Relaxed structures: Pb4AsSbBr2

In Pb4AsSbBr2, every Pb atom was replaced by Sr or Sn. Each began in the structure of Pb4AsSbBr2, and the atoms and the lattice relaxed within its symmetry.

Pb4AsSbBr2 (P2/m), relaxed in optB86b-vdW (VASP):
{"group": "P2/m", "cell": {"a": 7.733, "b": 4.475, "c": 7.802, "beta": 109.4}, "sites": [["As", "1e", 0.5, 0.5, 0], ["Br", "1f", 0, 0.5, 0.5], ["Br", "1g", 0.5, 0, 0.5], ["Pb", "2m", 0.2704, 0, 0.7814], ["Pb", "2n", 0.2521, 0.5, 0.2238], ["Sb", "1a", 0, 0, 0]]}

Pb4AsSbBr2 (P2/m), relaxed in OFR2 (VASP):
{"group": "P2/m", "cell": {"a": 7.669, "b": 4.44, "c": 7.782, "beta": 109.34}, "sites": [["As", "1e", 0.5, 0.5, 0], ["Br", "1f", 0, 0.5, 0.5], ["Br", "1g", 0.5, 0, 0.5], ["Pb", "2m", 0.2707, 0, 0.783], ["Pb", "2n", 0.252, 0.5, 0.2214], ["Sb", "1a", 0, 0, 0]]}

Pb4AsSbBr2 (P2/m), relaxed in r2SCAN+rVV10+SOC (our DFT code):
{"group": "P2/m", "cell": {"a": 7.709, "b": 4.445, "c": 7.812, "beta": 109.2}, "sites": [["As", "1e", 0.5, 0.5, 0], ["Br", "1f", 0, 0.5, 0.5], ["Br", "1g", 0.5, 0, 0.5], ["Pb", "2m", 0.2712, 0, 0.7845], ["Pb", "2n", 0.2515, 0.5, 0.2196], ["Sb", "1a", 0, 0, 0]]}

Pb4AsSbBr2 (P2/m), relaxed in HSE06 (our DFT code):
{"group": "P2/m", "cell": {"a": 7.741, "b": 4.477, "c": 7.932, "beta": 109.11}, "sites": [["As", "1e", 0.5, 0.5, 0], ["Br", "1f", 0, 0.5, 0.5], ["Br", "1g", 0.5, 0, 0.5], ["Pb", "2m", 0.2719, 0, 0.7862], ["Pb", "2n", 0.251, 0.5, 0.2182], ["Sb", "1a", 0, 0, 0]]}

Pb4AsSbBr2 (P2/m), relaxed in N12-SX (VASP):
{"group": "P2/m", "cell": {"a": 7.746, "b": 4.481, "c": 7.99, "beta": 108.99}, "sites": [["As", "1e", 0.5, 0.5, 0], ["Br", "1f", 0, 0.5, 0.5], ["Br", "1g", 0.5, 0, 0.5], ["Pb", "2m", 0.2738, 0, 0.7895], ["Pb", "2n", 0.251, 0.5, 0.2154], ["Sb", "1a", 0, 0, 0]]}

Sr4AsSbBr2 (P2/m), relaxed in PBEsol (our DFT code):
{"group": "P2/m", "cell": {"a": 7.77, "b": 4.612, "c": 8.009, "beta": 110.12}, "sites": [["As", "1f", 0, 0.5, 0.5], ["Br", "1e", 0.5, 0.5, 0], ["Br", "1g", 0.5, 0, 0.5], ["Sb", "1a", 0, 0, 0], ["Sr", "2m", 0.2197, 0, 0.7311], ["Sr", "2n", 0.2237, 0.5, 0.2519]]}

Sr4AsSbBr2 (P2/m), relaxed in HSE06 (our DFT code):
{"group": "P2/m", "cell": {"a": 7.947, "b": 4.674, "c": 8.122, "beta": 110.0}, "sites": [["As", "1f", 0, 0.5, 0.5], ["Br", "1e", 0.5, 0.5, 0], ["Br", "1g", 0.5, 0, 0.5], ["Sb", "1a", 0, 0, 0], ["Sr", "2m", 0.2153, 0, 0.7299], ["Sr", "2n", 0.2188, 0.5, 0.2506]]}

Sn4AsSbBr2 (P2/m), relaxed in PBEsol (our DFT code):
{"group": "P2/m", "cell": {"a": 7.48, "b": 4.334, "c": 7.589, "beta": 109.36}, "sites": [["As", "1e", 0.5, 0.5, 0], ["Br", "1f", 0, 0.5, 0.5], ["Br", "1g", 0.5, 0, 0.5], ["Sb", "1a", 0, 0, 0], ["Sn", "2m", 0.2718, 0, 0.7836], ["Sn", "2n", 0.2529, 0.5, 0.2218]]}

Sn4AsSbBr2 (P2/m), relaxed in optB86b-vdW (VASP):
{"group": "P2/m", "cell": {"a": 7.548, "b": 4.373, "c": 7.683, "beta": 109.26}, "sites": [["As", "1e", 0.5, 0.5, 0], ["Br", "1f", 0, 0.5, 0.5], ["Br", "1g", 0.5, 0, 0.5], ["Sb", "1a", 0, 0, 0], ["Sn", "2m", 0.2714, 0, 0.7832], ["Sn", "2n", 0.2521, 0.5, 0.2219]]}

Sn4AsSbBr2 (P2/m), relaxed in OFR2 (VASP):
{"group": "P2/m", "cell": {"a": 7.471, "b": 4.33, "c": 7.633, "beta": 109.13}, "sites": [["As", "1e", 0.5, 0.5, 0], ["Br", "1f", 0, 0.5, 0.5], ["Br", "1g", 0.5, 0, 0.5], ["Sb", "1a", 0, 0, 0], ["Sn", "2m", 0.2725, 0, 0.7851], ["Sn", "2n", 0.2514, 0.5, 0.2212]]}

Sn4AsSbBr2 (P2/m), relaxed in r2SCAN+rVV10+SOC (our DFT code):
{"group": "P2/m", "cell": {"a": 7.505, "b": 4.348, "c": 7.71, "beta": 109.1}, "sites": [["As", "1e", 0.5, 0.5, 0], ["Br", "1f", 0, 0.5, 0.5], ["Br", "1g", 0.5, 0, 0.5], ["Sb", "1a", 0, 0, 0], ["Sn", "2m", 0.2723, 0, 0.7857], ["Sn", "2n", 0.2516, 0.5, 0.2186]]}

Sn4AsSbBr2 (P2/m), relaxed in HSE06 (our DFT code):
{"group": "P2/m", "cell": {"a": 7.545, "b": 4.366, "c": 7.781, "beta": 109.02}, "sites": [["As", "1e", 0.5, 0.5, 0], ["Br", "1f", 0, 0.5, 0.5], ["Br", "1g", 0.5, 0, 0.5], ["Sb", "1a", 0, 0, 0], ["Sn", "2m", 0.2724, 0, 0.7866], ["Sn", "2n", 0.2515, 0.5, 0.2174]]}

Sn4AsSbBr2 (P2/m), relaxed in N12-SX (VASP):
{"group": "P2/m", "cell": {"a": 7.527, "b": 4.357, "c": 7.832, "beta": 108.89}, "sites": [["As", "1e", 0.5, 0.5, 0], ["Br", "1f", 0, 0.5, 0.5], ["Br", "1g", 0.5, 0, 0.5], ["Sb", "1a", 0, 0, 0], ["Sn", "2m", 0.2749, 0, 0.7901], ["Sn", "2n", 0.2522, 0.5, 0.2144]]}

Sn4AsSbBr2 (P2/m), held on the lattice of Pb4AsSbBr2, relaxed in r2SCAN (our DFT code):
{"group": "P2/m", "cell": {"a": 7.748, "b": 4.483, "c": 7.919, "beta": 109.17}, "sites": [["As", "1e", 0.5, 0.5, 0], ["Br", "1f", 0, 0.5, 0.5], ["Br", "1g", 0.5, 0, 0.5], ["Sb", "1a", 0, 0, 0], ["Sn", "2m", 0.274, 0, 0.7909], ["Sn", "2n", 0.25, 0.5, 0.2116]]}

Sn4AsSbBr2 (P2/m), held on the lattice of Pb4AsSbBr2, relaxed in PBEsol (our DFT code):
{"group": "P2/m", "cell": {"a": 7.669, "b": 4.439, "c": 7.744, "beta": 109.39}, "sites": [["As", "1e", 0.5, 0.5, 0], ["Br", "1f", 0, 0.5, 0.5], ["Br", "1g", 0.5, 0, 0.5], ["Sb", "1a", 0, 0, 0], ["Sn", "2m", 0.2736, 0, 0.7881], ["Sn", "2n", 0.2512, 0.5, 0.2162]]}

Sn4AsSbBr2 (P2/m), held on the lattice of Pb4AsSbBr2, relaxed in HSE06 (our DFT code):
{"group": "P2/m", "cell": {"a": 7.741, "b": 4.477, "c": 7.932, "beta": 109.11}, "sites": [["As", "1e", 0.5, 0.5, 0], ["Br", "1f", 0, 0.5, 0.5], ["Br", "1g", 0.5, 0, 0.5], ["Sb", "1a", 0, 0, 0], ["Sn", "2m", 0.274, 0, 0.7905], ["Sn", "2n", 0.2504, 0.5, 0.2124]]}
